Computed properties of Cs4Li2PBi (Amm2)

Cs4Li2PBi was built from Cs4Ag2PBi (Amm2) by replacing Ag by Li.

How was it computed?
HSE06: hybrid DFT (VASP), gave the structure
r2SCAN: meta-GGA DFT (VASP), relaxed for itself

Computing times, on virtual CPUs of a shared Intel Xeon server
Method | k-points | One run
HSE06 (VASP) | 2×2×2 | 5.2 min on 2 CPUs
r2SCAN (VASP) | 4×4×4 | 4.5 min on 4 CPUs
DD-RSH-CAM (VASP) | 2×2×2 | 3.5 min on 2 CPUs
One run is the wall time to compute the 8-atom cell from scratch, at fixed geometry with those k-points, plus any analysis of its bands, orbitals and charges, which differs between methods. One run of DD-RSH-CAM (VASP) leaves out the run for its permittivity. Semilocal runs correct the energies, forces and stresses of HSE06 (VASP) for a coarse k-mesh, and a single run's time leaves them out.

Spin-orbit coupling is left out of the properties listed below, though the crystal holds Bi. The formation energy's elemental references include orthorhombic P. Optical values are for the mean permittivity over polarisations, from direct transitions, broadened by 0.1 eV or more, and lack excitons, local fields and phonons. They have a k-mesh of their own (6×6×6), which can leave them a few per cent off. For HSE06 they come from its own bands, often on a coarser mesh. The onset of absorption is not the band gap. In tests on known crystals, it was typically 23% too low in PBEsol and 8% too low in r2SCAN, but 9% too high with the hybrid HSE06. The HSE06 k-mesh is coarse, which can put its gap about 0.1 eV off.

Where are the atoms?
The crystal is orthorhombic (Amm2). Its primitive cell in JSON:
{"lattice_angstrom": [[6.6912, 0.0, 0.0], [0.0, 5.7729, 4.2091], [0.0, -5.7729, 4.2091]], "species": ["P", "Li", "Li", "Cs", "Cs", "Cs", "Cs", "Bi"], "fractional": [[0.5, 0.9106, 0.9106], [0.279, 0.6901, 0.6901], [0.721, 0.6901, 0.6901], [0.0, 0.1685, 0.8467], [0.0, 0.8467, 0.1685], [0.5, 0.4601, 0.1182], [0.5, 0.1182, 0.4601], [0.0, 0.4489, 0.4489]]}

What does the calculation predict?
Method | Band gap (eV) | Formation energy (eV/atom) | Volume per atom (Å³) | Onset of strong absorption (10 per μm), in eV
HSE06 | 1.29 | −0.431 | 40.65 | 2.30
r2SCAN | 1.15 | −0.527 | 40.58 | 2.03

In HSE06 the gap is direct; the valence edge is mainly Bi p and P p; the conduction edge is mainly Cs s and Bi s. Local-orbital LDA in the program SIESTA disagrees on the volume per atom, giving 36.34 Å³. WC in the program Quantum ESPRESSO disagrees on the band gap, giving 0.69 eV.

What is known of its stability?
At 0 K, PBEsol in the program VASP finds no imaginary vibration at the zone centre, though the machine-learned potential MACE-MPA-0 finds it unstable against strain.